Magnetic moments of LaMn4C (Amm2)

The starting structure is that of LaNi4B (P6/mmm), with Ni replaced by Mn, and B replaced by C.

Method
VASP relaxed the atoms and the lattice in PBE, with PBE PAW potentials (C, Mn_pv, La), a 520 eV cutoff, Gaussian smearing of 0.1 eV and 6×6×6 k-points along the computed cell's own vectors. The spins are collinear and spin–orbit coupling is left out, so no moment has an orbital part. An atom's moment is the part within a sphere round it, so the atoms' moments needn't add up to the cell's. In a test, such moments on V to Ni lay typically 0.2 to 0.4 μB from measured ordered moments. In a test, a search of spin orders like the one below ended with antiparallel spins for three in four known antiferromagnets, and with parallel ones for seven in eight ferromagnets.

Computing times, on virtual CPUs of a shared Intel Xeon server
Method | k-points | Work | Runs | Total CPU time
PBE (VASP) | 6×6×6 | 1 cell of 24 atoms, relaxed | 13 | 30 h
A total includes any relaxation, mostly from another method's geometry, and further runs for band edges, spin states, other properties or references, whose cells and meshes can differ.

The PBE formation energy is against the pure elements, each relaxed by the same method, and has no fitted corrections. In a test on known compounds, such values lay typically 0.05 eV per atom from measured enthalpies, and over 0.18 in one case of ten.

Structure
The crystal is orthorhombic (Amm2). Its 24-atom cell in fractional coordinates:
a, b, c = 5.383, 8.692, 8.692 Å; α, β, γ = 105.42°, 71.96°, 71.96°
C 0.6793 0.5775 0.0775
C 0.3344 0.4225 0.9225
C 0.6793 0.0775 0.5775
C 0.3344 0.9225 0.4225
Mn 0.3586 0.6688 0.6688
Mn 0.6962 0.8312 0.8312
Mn 0.487 0.8526 0.1474
Mn 0.0006 0.5942 0.8956
Mn 0.4904 0.6044 0.9058
Mn 0.487 0.6474 0.3526
Mn 0.0006 0.3956 0.0942
Mn 0.4904 0.4058 0.1044
Mn 0.3586 0.1688 0.1688
Mn 0.6962 0.3312 0.3312
Mn 0.487 0.3526 0.6474
Mn 0.0006 0.0942 0.3956
Mn 0.4904 0.1044 0.4058
Mn 0.487 0.1474 0.8526
Mn 0.0006 0.8956 0.5942
Mn 0.4904 0.9058 0.6044
La 0.9703 0.75 0.25
La 0.0052 0 0
La 0.9703 0.25 0.75
La 0.0052 0.5 0.5

Spin moments in μB, in the same order of atoms:
PBE: 0.00 0.00 0.00 0.00 2.72 −2.72 2.44 2.10 −2.10 −2.44 −2.10 2.10 −2.72 2.72 −2.44 −2.10 2.10 2.44 2.10 −2.10 0.00 −0.05 0.00 0.05

Results
Net spin moment of the 24-atom cell: PBE gives 0.00 μB
Formation energy: PBE gives 0.076 eV/atom
Volume: PBE gives 14.04 Å³ per atom

In PBE the state given has antiparallel spins that cancel, and no gap or one of under 0.1 eV. Its spins started with sizes of 4 μB on Mn. The cell was doubled to hold this order. The crystal was first relaxed from a start with parallel spins, and two other patterns of signs were then tried at that geometry. The lower lay 18 meV per atom of Mn below the first state, so it was relaxed in its turn and is the one given. The first had parallel spins, with a net moment of 30.53 μB for this cell. An order that wasn't tried may lie lower. The relaxation kept the symmetry of the atoms and their starting spins. Any distortions of under 0.02 Å were then averaged out. The crystal started in the space group P6/mmm and ended in Amm2. That change may belong to this one state at 0 K, and need not be seen in a sample.

As the formation energy is positive, the crystal is unstable against its elements in this method.